Orthorhombic NiSiSe from first principles

The starting structure is a calculated one from the Alexandria database (agm002242131).

Method
We optimised the atoms and lattice with plane-wave r2SCAN in our DFT code, keeping the symmetry. We then ran G0W0@r2SCAN (VASP) on the result. For comparison we relaxed it with PBEsol (our DFT code) and the machine-learned potential PET-OMat-S.

Computing times, on virtual CPUs of a shared AMD EPYC server
Method | k-points | One run
r2SCAN (our DFT code) | 4×4×4 | 58 s on 1 CPU
r2SCAN (GPAW) | 4×4×4 | not given
PBEsol (our DFT code) | 4×4×4 | 35 s on 1 CPU
r2SCAN+rVV10 (our DFT code) | 4×4×4 | 43 s on 1 CPU
HISS (our DFT code) | 3×3×3 | 94 s on 1 CPU
HSE06 (our DFT code) | 3×3×3 | 88 s on 1 CPU
G0W0@r2SCAN (VASP) | 3×3×3 | not given
PET-OMat-S | n/a | under 1 s on 1 CPU
One run is the wall time to compute the 12-atom cell from scratch, at fixed geometry with those k-points, plus any analysis of its bands, orbitals and charges, which differs between methods. Semilocal runs correct the energies, forces and stresses of HISS (our DFT code) and HSE06 (our DFT code) for a coarse k-mesh, and a single run's time leaves them out.

The G0W0@r2SCAN gap is rough, as its basis and k-mesh aren't fully converged. The properties listed below are for a state with no moment on Ni. A review of the runs doubts the band gap from r2SCAN (our DFT code) and r2SCAN+rVV10 (our DFT code), as the k-points may have missed a band edge, or a crossing of bands.

Structure
The crystal is orthorhombic, Pca21 (No. 29), with a = 5.680 Å, b = 5.755 Å, c = 5.645 Å. Its sites are Si 4a (0.120, 0.120, 0.378); Ni 4a (0.490, 0.241, 0.499); Se 4a (0.120, 0.636, 0.115).

Properties
Band gap (eV): r2SCAN gives 0.29, G0W0@r2SCAN gives 0.71
Formation energy (eV/atom): r2SCAN gives −0.328, PBEsol gives −0.402, PET-OMat-S gives −0.312
Volume per atom (Å³): r2SCAN gives 15.38, PBEsol gives 14.95, PET-OMat-S gives 15.50
Bulk modulus (GPa): PBEsol gives 132, PET-OMat-S gives 113
Shear modulus (GPa): PBEsol gives 78, PET-OMat-S gives 69
Debye temperature from elasticity (K): PBEsol gives 479, PET-OMat-S gives 452
Highest TO phonon at Γ (cm⁻¹): PBEsol gives 374, PET-OMat-S gives 366

With 6×6×6 k-points in place of 4×4×4, r2SCAN gives a band gap of 0.23 eV.

Stability
At 0 K, PBEsol finds no imaginary vibration at the zone centre.